Relaxed structures: Co8Si3Ge

In Co8Si3Ge, the spins of the Co atoms were started parallel, alternating in sign from one plane of Co to the next, or absent. Indices refer to the conventional cell of the ordered crystal (Pm). The atoms, the lattice and the sizes of the moments relaxed in each state.

Co8Si3Ge (Pm), spins ferromagnetic, relaxed in PBE (VASP):
{"group": "Pm", "cell": {"a": 4.929, "b": 3.737, "c": 7.085, "beta": 90.17}, "sites": [["Co", "1a", 0.0338, 0, 0.7786], ["Co", "1a", 0.1717, 0, 0.4407], ["Co", "1a", 0.5362, 0, 0.7163], ["Co", "1a", 0.6791, 0, 0.063], ["Co", "1b", 0.3316, 0.5, 0.9289], ["Co", "1b", 0.465, 0.5, 0.2868], ["Co", "1b", 0.8263, 0.5, 0.565], ["Co", "1b", 0.9575, 0.5, 0.2218], ["Ge", "1a", 0.2035, 0, 0.1061], ["Si", "1a", 0.7036, 0, 0.3952], ["Si", "1b", 0.296, 0.5, 0.6051], ["Si", "1b", 0.7957, 0.5, 0.8925]]}

Co8Si3Ge (Pm), spins alternating (010) planes, relaxed in PBE (VASP):
{"group": "Pm", "cell": {"a": 4.915, "b": 3.723, "c": 7.107, "beta": 90.14}, "sites": [["Co", "1a", 0.3219, 0, 0.9361], ["Co", "1a", 0.4609, 0, 0.2842], ["Co", "1a", 0.8296, 0, 0.5599], ["Co", "1a", 0.9631, 0, 0.2207], ["Co", "1b", 0.0456, 0.5, 0.7784], ["Co", "1b", 0.1733, 0.5, 0.4345], ["Co", "1b", 0.5377, 0.5, 0.7134], ["Co", "1b", 0.6669, 0.5, 0.0717], ["Ge", "1a", 0.798, 0, 0.8935], ["Si", "1a", 0.2981, 0, 0.605], ["Si", "1b", 0.2022, 0.5, 0.1079], ["Si", "1b", 0.7028, 0.5, 0.3947]]}

Co8Si3Ge (Pm), no spin, relaxed in PBE (VASP):
{"group": "Pm", "cell": {"a": 4.915, "b": 3.723, "c": 7.107, "beta": 90.14}, "sites": [["Co", "1a", 0.0369, 0, 0.7793], ["Co", "1a", 0.1704, 0, 0.4401], ["Co", "1a", 0.5392, 0, 0.7158], ["Co", "1a", 0.6781, 0, 0.0639], ["Co", "1b", 0.3331, 0.5, 0.9283], ["Co", "1b", 0.4622, 0.5, 0.2866], ["Co", "1b", 0.8267, 0.5, 0.5655], ["Co", "1b", 0.9544, 0.5, 0.2216], ["Ge", "1a", 0.202, 0, 0.1065], ["Si", "1a", 0.7019, 0, 0.395], ["Si", "1b", 0.2973, 0.5, 0.6053], ["Si", "1b", 0.7978, 0.5, 0.8921]]}
